Relaxed structures: Ba3GeO5

In Ba3GeO5, a fraction x of the Ge atoms was replaced by Si. Every composition used one cell of 18 atoms with 2 of these sites, and the atoms and the lattice relaxed.

Ba3GeO5 (I4/mcm), relaxed in PBEsol (VASP):
{"group": "I4/mcm", "cell": {"a": 7.233, "c": 11.587}, "sites": [["Ba", "4a", 0, 0, 0.25], ["Ba", "8h", 0.1812, 0.3188, 0], ["Ge", "4b", 0, 0.5, 0.25], ["O", "4c", 0, 0, 0], ["O", "16l", 0.1368, 0.3632, 0.3434]]}

Ba6SiGeO10 (I-42m), relaxed in PBEsol (VASP):
{"group": "I-42m", "cell": {"a": 7.227, "c": 11.402}, "sites": [["Ba", "4c", 0, 0.5, 0], ["Ba", "8i", 0.1813, 0.1813, 0.7499], ["Ge", "2a", 0, 0, 0], ["O", "4d", 0, 0.5, 0.25], ["O", "8i", 0.1291, 0.1291, 0.4124], ["O", "8i", 0.1368, 0.1368, 0.0942], ["Si", "2b", 0, 0, 0.5]]}

Ba3SiO5 (I4/mcm), relaxed in PBEsol (VASP):
{"group": "I4/mcm", "cell": {"a": 7.218, "c": 11.224}, "sites": [["Ba", "4a", 0, 0, 0.25], ["Ba", "8h", 0.1819, 0.3181, 0], ["O", "4c", 0, 0, 0], ["O", "16l", 0.1292, 0.3708, 0.3384], ["Si", "4b", 0, 0.5, 0.25]]}
